Relaxed structures: KMo2O2Cl7

In KMo2O2Cl7, one Cl atom in 14 (site 4 of 4) was replaced by F, S or Se. All runs used one cell of 24 atoms, in which the atoms and the lattice relaxed.

KMo2O2Cl7 (C2/c), spin-polarized, relaxed in HSE06:
{"group": "C2/c", "cell": {"a": 11.362, "b": 11.968, "c": 10.638, "beta": 108.09}, "sites": [["Cl", "4e", 0, 0.3917, 0.25], ["Cl", "8f", 0.0132, 0.3139, 0.9508], ["Cl", "8f", 0.1301, 0.1593, 0.3667], ["Cl", "8f", 0.1512, 0.0807, 0.0789], ["K", "4e", 0, 0.095, 0.75], ["Mo", "8f", 0.1139, 0.2512, 0.1626], ["O", "8f", 0.248, 0.3153, 0.1999]]}

KMo2O2Cl7 (C2/c), spin-polarized, relaxed in PBEsol:
{"group": "C2/c", "cell": {"a": 11.051, "b": 11.724, "c": 10.363, "beta": 108.02}, "sites": [["Cl", "4e", 0, 0.3969, 0.25], ["Cl", "8f", 0.0144, 0.3163, 0.9435], ["Cl", "8f", 0.1302, 0.1613, 0.3719], ["Cl", "8f", 0.1538, 0.0778, 0.0783], ["K", "4e", 0, 0.0897, 0.75], ["Mo", "8f", 0.1139, 0.2523, 0.1607], ["O", "8f", 0.2459, 0.1816, 0.7983]]}

KMo2O2Cl7 (C2/c), spin-polarized, relaxed in r2SCAN:
{"group": "C2/c", "cell": {"a": 11.145, "b": 11.682, "c": 10.363, "beta": 109.36}, "sites": [["Cl", "4e", 0, 0.4016, 0.25], ["Cl", "8f", 0.0138, 0.3194, 0.9414], ["Cl", "8f", 0.1332, 0.1621, 0.3747], ["Cl", "8f", 0.1573, 0.0802, 0.0807], ["K", "4e", 0, 0.088, 0.75], ["Mo", "8f", 0.1162, 0.2561, 0.1629], ["O", "8f", 0.2451, 0.1769, 0.794]]}

KMo2O2Cl7 (C2/c), spin-polarized, relaxed in PBEsol0:
{"group": "C2/c", "cell": {"a": 11.07, "b": 11.727, "c": 10.354, "beta": 108.27}, "sites": [["Cl", "4e", 0, 0.3963, 0.25], ["Cl", "8f", 0.0135, 0.3156, 0.944], ["Cl", "8f", 0.1303, 0.1608, 0.3714], ["Cl", "8f", 0.1531, 0.0785, 0.0785], ["K", "4e", 0, 0.0908, 0.75], ["Mo", "8f", 0.1138, 0.2524, 0.1612], ["O", "8f", 0.2485, 0.1827, 0.799]]}

F substituting for Cl (site 4 of 4) in KMo2O2Cl7 (C2/c), 1 in 14, spin-polarized, relaxed in HSE06:
24
Lattice="5.7044 -5.9665 0.1149 5.7259 5.9867 -0.0385 -3.4008 -0.1347 9.9002" pbc="T T T"
Cl 5.41 2.205 0.54
F 6.773 -4.615 0.648
Cl 3.727 -4.003 1.297
Mo 6.411 -2.996 1.568
O 7.855 -2.326 1.972
K 4.804 4.758 2.493
Cl 4.94 -1.344 2.641
O 1.916 -2.202 3.116
Mo 3.301 -3.02 3.428
Cl 5.999 -4.272 3.554
Cl 8.295 0.903 4.151
Cl 4.411 2.142 4.458
Cl 3.822 -2.406 5.593
Cl -0.243 -1.032 5.819
Cl 2.107 3.953 6.245
Mo 4.794 2.903 6.61
O 6.192 2.15 7.02
Cl 3.22 1.189 7.447
K 3.155 -4.951 7.715
O 0.203 2.06 7.905
Mo 1.594 2.837 8.295
Cl 4.239 3.998 8.662
Cl 6.568 -1.095 9.253
Cl 2.566 -2.179 9.403

F substituting for Cl (site 4 of 4) in KMo2O2Cl7 (C2/c), 1 in 14, spin-polarized, relaxed in PBEsol:
24
Lattice="5.5225 -5.8147 0.092 5.5495 5.8403 -0.0102 -3.2875 -0.0932 9.7067" pbc="T T T"
F 1.063 1.279 0.551
Cl 5.239 2.108 0.609
Cl 3.606 -3.893 1.249
Mo 6.212 -2.881 1.509
O 7.673 -2.193 1.922
K 4.693 4.717 2.445
Cl 4.771 -1.213 2.549
O 1.786 -2.09 3.044
Mo 3.195 -2.908 3.384
Cl 5.8 -4.083 3.542
Cl 8.019 0.878 4.142
Cl 4.286 2.083 4.313
Cl 3.69 -2.253 5.533
Cl -0.204 -0.951 5.676
Cl 2.05 3.854 6.106
Mo 4.652 2.834 6.461
O 6.068 2.066 6.881
Cl 3.124 1.109 7.313
K 3.056 -4.849 7.535
O 0.136 1.986 7.775
Mo 1.547 2.772 8.176
Cl 4.117 3.894 8.537
Cl 2.5 -2.075 9.137
Cl 6.336 -1.002 9.075

F substituting for Cl (site 4 of 4) in KMo2O2Cl7 (C2/c), 1 in 14, spin-polarized, relaxed in r2SCAN:
24
Lattice="5.5635 -5.8274 0.0648 5.5641 5.8269 -0.0596 -3.3708 -0.1043 9.6823" pbc="T T T"
F 1.075 1.296 0.528
Cl 5.227 2.079 0.579
Cl 3.608 -3.926 1.217
Mo 6.272 -2.879 1.472
O 7.726 -2.189 1.87
K 4.7 4.723 2.393
Cl 4.792 -1.209 2.516
O 1.775 -2.081 2.999
Mo 3.173 -2.901 3.341
Cl 5.873 -4.11 3.503
Cl 8.002 0.861 4.06
Cl 4.282 2.053 4.248
Cl 3.673 -2.249 5.506
Cl -0.195 -0.968 5.678
Cl 1.982 3.834 6.033
Mo 4.645 2.798 6.415
O 6.044 2.018 6.838
Cl 3.08 1.064 7.257
K 3.017 -4.888 7.481
O 0.062 1.933 7.699
Mo 1.458 2.726 8.101
Cl 4.087 3.889 8.487
Cl 6.268 -1.05 8.968
Cl 2.456 -2.081 9.063

F substituting for Cl (site 4 of 4) in KMo2O2Cl7 (C2/c), 1 in 14, spin-polarized, relaxed in PBEsol0:
24
Lattice="5.5264 -5.8364 0.0951 5.554 5.8628 -0.0228 -3.2989 -0.1071 9.6862" pbc="T T T"
F 6.589 -4.528 0.615
Cl 5.247 2.136 0.598
Cl 3.607 -3.913 1.241
Mo 6.214 -2.902 1.498
O 7.652 -2.228 1.902
K 4.677 4.713 2.442
Cl 4.773 -1.244 2.555
O 1.808 -2.132 3.05
Mo 3.196 -2.937 3.37
Cl 5.809 -4.127 3.509
Cl 8.027 0.873 4.107
Cl 4.283 2.098 4.308
Cl 3.698 -2.304 5.517
Cl -0.215 -0.967 5.671
Cl 2.041 3.867 6.093
Mo 4.653 2.847 6.449
O 6.048 2.096 6.856
Cl 3.124 1.126 7.296
K 3.051 -4.865 7.523
O 0.151 2.006 7.764
Mo 1.54 2.78 8.15
Cl 4.112 3.915 8.508
Cl 2.48 -2.093 9.121
Cl 6.337 -1.024 9.056

S substituting for Cl (site 4 of 4) in KMo2O2Cl7 (C2/c), 1 in 14, spin-polarized, relaxed in HSE06:
24
Lattice="5.6084 -5.9189 0.0571 5.6701 5.9769 0.0363 -3.3384 -0.0349 10.2906" pbc="T T T"
Cl 5.349 2.291 0.506
S 1.725 0.881 0.998
Cl 3.831 -4.063 1.447
Mo 6.476 -3.227 1.688
O 7.769 -2.274 2.119
Cl 4.78 -1.257 2.667
K 4.651 4.756 2.676
O 1.795 -2.188 3.025
Mo 3.219 -2.878 3.461
Cl 5.897 -4.002 3.869
Cl 8.222 1.024 4.359
Cl 4.246 2.2 4.751
Cl 3.545 -2.121 5.628
Cl -0.272 -0.961 5.953
Cl 2.026 4.088 6.58
Mo 4.697 2.99 6.872
O 6.1 2.234 7.261
K 3.1 -4.754 7.563
Cl 3.121 1.319 7.786
O 0.136 2.254 8.299
Mo 1.548 3.011 8.662
Cl 4.225 4.122 8.926
Cl 6.493 -0.86 9.566
Cl 2.602 -2.307 9.947

S substituting for Cl (site 4 of 4) in KMo2O2Cl7 (C2/c), 1 in 14, spin-polarized, relaxed in PBEsol:
24
Lattice="5.4771 -5.7935 0.0343 5.52 5.8336 0.0705 -3.2433 0.0195 9.8964" pbc="T T T"
Cl 5.141 2.162 0.626
S 1.687 0.828 0.892
Cl 3.739 -3.91 1.297
Mo 6.331 -3.116 1.559
O 7.657 -2.179 2.017
Cl 4.715 -1.146 2.544
K 4.585 4.751 2.589
O 1.723 -2.037 2.886
Mo 3.156 -2.759 3.334
Cl 5.742 -3.895 3.741
Cl 7.979 1.007 4.227
Cl 4.181 2.132 4.501
Cl 3.472 -2.023 5.497
Cl -0.221 -0.888 5.723
Cl 1.992 3.984 6.292
Mo 4.578 2.914 6.625
O 5.993 2.145 7.05
K 3.029 -4.696 7.342
Cl 3.028 1.231 7.521
O 0.064 2.177 7.996
Mo 1.494 2.939 8.387
Cl 4.086 4.009 8.697
Cl 6.302 -0.798 9.23
Cl 2.596 -2.116 9.439

S substituting for Cl (site 4 of 4) in KMo2O2Cl7 (C2/c), 1 in 14, spin-polarized, relaxed in r2SCAN:
24
Lattice="5.5003 -5.7944 -0.0315 5.5616 5.8523 0.0218 -3.3651 0.0294 9.8644" pbc="T T T"
Cl 5.201 2.164 0.599
S 1.707 0.871 0.869
Cl 3.708 -3.877 1.22
Mo 6.356 -3.091 1.48
O 7.665 -2.145 1.939
Cl 4.703 -1.094 2.503
K 4.584 4.796 2.532
O 1.693 -1.974 2.83
Mo 3.113 -2.711 3.268
Cl 5.764 -3.894 3.664
Cl 7.951 1.054 4.095
Cl 4.159 2.129 4.406
Cl 3.441 -2.007 5.458
Cl -0.249 -0.916 5.7
Cl 1.914 4.003 6.215
Mo 4.567 2.893 6.551
O 5.966 2.113 6.971
K 2.975 -4.72 7.254
Cl 2.972 1.213 7.44
O -0.01 2.159 7.93
Mo 1.409 2.931 8.309
Cl 4.066 4.018 8.619
Cl 6.218 -0.795 9.086
Cl 2.488 -2.07 9.32

S substituting for Cl (site 4 of 4) in KMo2O2Cl7 (C2/c), 1 in 14, spin-polarized, relaxed in PBEsol0:
24
Lattice="5.4637 -5.7946 0.0385 5.517 5.8452 0.0503 -3.2515 -0.0046 9.9328" pbc="T T T"
Cl 5.172 2.193 0.593
S 1.69 0.852 0.924
Cl 3.718 -3.931 1.323
Mo 6.312 -3.123 1.577
O 7.607 -2.189 2.022
Cl 4.688 -1.168 2.556
K 4.559 4.735 2.589
O 1.722 -2.07 2.918
Mo 3.135 -2.779 3.35
Cl 5.723 -3.902 3.75
Cl 7.962 1.004 4.226
Cl 4.149 2.138 4.504
Cl 3.457 -2.045 5.508
Cl -0.235 -0.911 5.732
Cl 1.979 3.989 6.315
Mo 4.569 2.909 6.621
O 5.966 2.151 7.018
K 3.02 -4.695 7.348
Cl 3.023 1.234 7.525
O 0.084 2.189 8.03
Mo 1.495 2.937 8.399
Cl 4.097 4.009 8.684
Cl 6.301 -0.808 9.254
Cl 2.557 -2.167 9.491

Se substituting for Cl (site 4 of 4) in KMo2O2Cl7 (C2/c), 1 in 14, spin-polarized, relaxed in HSE06:
24
Lattice="5.6125 -5.9367 0.0671 5.6819 6.0019 0.0377 -3.3322 -0.0439 10.3264" pbc="T T T"
Cl 5.372 2.331 0.495
Se 1.843 0.797 1.044
Cl 3.846 -4.092 1.481
Mo 6.485 -3.222 1.73
O 7.755 -2.238 2.154
Cl 4.76 -1.264 2.68
K 4.649 4.771 2.692
O 1.792 -2.224 3.045
Mo 3.221 -2.901 3.488
Cl 5.893 -3.985 3.916
Cl 8.244 1.026 4.396
Cl 4.247 2.208 4.762
Cl 3.531 -2.126 5.652
Cl -0.275 -0.977 5.954
Cl 2.034 4.104 6.6
Mo 4.708 3.002 6.88
O 6.111 2.243 7.264
K 3.103 -4.759 7.585
Cl 3.132 1.336 7.806
O 0.151 2.271 8.335
Mo 1.563 3.033 8.686
Cl 4.248 4.139 8.935
Cl 6.515 -0.855 9.597
Cl 2.619 -2.36 9.999

Se substituting for Cl (site 4 of 4) in KMo2O2Cl7 (C2/c), 1 in 14, spin-polarized, relaxed in PBEsol:
24
Lattice="5.4602 -5.7852 0.0574 5.5184 5.8399 0.075 -3.2118 -0.0007 9.9852" pbc="T T T"
Cl 5.178 2.191 0.617
Se 1.813 0.733 0.947
Cl 3.736 -3.92 1.362
Mo 6.32 -3.101 1.62
O 7.619 -2.125 2.068
Cl 4.679 -1.137 2.591
K 4.573 4.745 2.625
O 1.706 -2.056 2.944
Mo 3.145 -2.767 3.396
Cl 5.726 -3.869 3.81
Cl 7.974 1.005 4.301
Cl 4.147 2.128 4.538
Cl 3.453 -2.017 5.558
Cl -0.222 -0.901 5.741
Cl 1.994 3.984 6.368
Mo 4.583 2.908 6.656
O 6.002 2.136 7.06
K 3.043 -4.683 7.402
Cl 3.044 1.23 7.58
O 0.091 2.177 8.109
Mo 1.527 2.942 8.472
Cl 4.127 4.004 8.737
Cl 6.334 -0.786 9.345
Cl 2.609 -2.172 9.564

Se substituting for Cl (site 4 of 4) in KMo2O2Cl7 (C2/c), 1 in 14, spin-polarized, relaxed in r2SCAN:
24
Lattice="5.4984 -5.8066 -0.008 5.5621 5.8666 0.0158 -3.3487 0.0039 9.9367" pbc="T T T"
Cl 5.248 2.195 0.574
Se 1.815 0.793 0.916
Cl 3.703 -3.89 1.278
Mo 6.347 -3.08 1.544
O 7.631 -2.103 2.003
K 4.572 4.802 2.545
Cl 4.672 -1.101 2.564
O 1.678 -2.012 2.9
Mo 3.104 -2.74 3.334
Cl 5.745 -3.891 3.728
Cl 7.953 1.034 4.149
Cl 4.135 2.127 4.414
Cl 3.427 -2.033 5.525
Cl -0.251 -0.938 5.711
Cl 1.919 4 6.26
Mo 4.575 2.882 6.555
O 5.979 2.098 6.955
K 2.991 -4.739 7.309
Cl 2.987 1.207 7.466
O 0.017 2.155 8.005
Mo 1.441 2.93 8.359
Cl 4.106 4.001 8.633
Cl 6.259 -0.809 9.169
Cl 2.493 -2.124 9.436

Se substituting for Cl (site 4 of 4) in KMo2O2Cl7 (C2/c), 1 in 14, spin-polarized, relaxed in PBEsol0:
24
Lattice="5.4538 -5.8193 0.0551 5.5228 5.8849 0.0449 -3.2399 -0.0276 9.9989" pbc="T T T"
Cl 5.193 2.253 0.561
Se 1.81 0.753 0.988
Cl 3.724 -3.975 1.376
Mo 6.309 -3.142 1.636
O 7.581 -2.173 2.071
Cl 4.663 -1.195 2.593
K 4.552 4.757 2.602
O 1.714 -2.119 2.956
Mo 3.13 -2.819 3.398
Cl 5.709 -3.91 3.815
Cl 7.965 1.004 4.275
Cl 4.14 2.165 4.525
Cl 3.433 -2.069 5.553
Cl -0.242 -0.924 5.75
Cl 1.98 4.021 6.351
Mo 4.573 2.937 6.638
O 5.97 2.178 7.03
K 3.014 -4.716 7.391
Cl 3.03 1.266 7.551
O 0.095 2.216 8.081
Mo 1.508 2.969 8.436
Cl 4.114 4.038 8.704
Cl 6.308 -0.802 9.313
Cl 2.564 -2.258 9.593
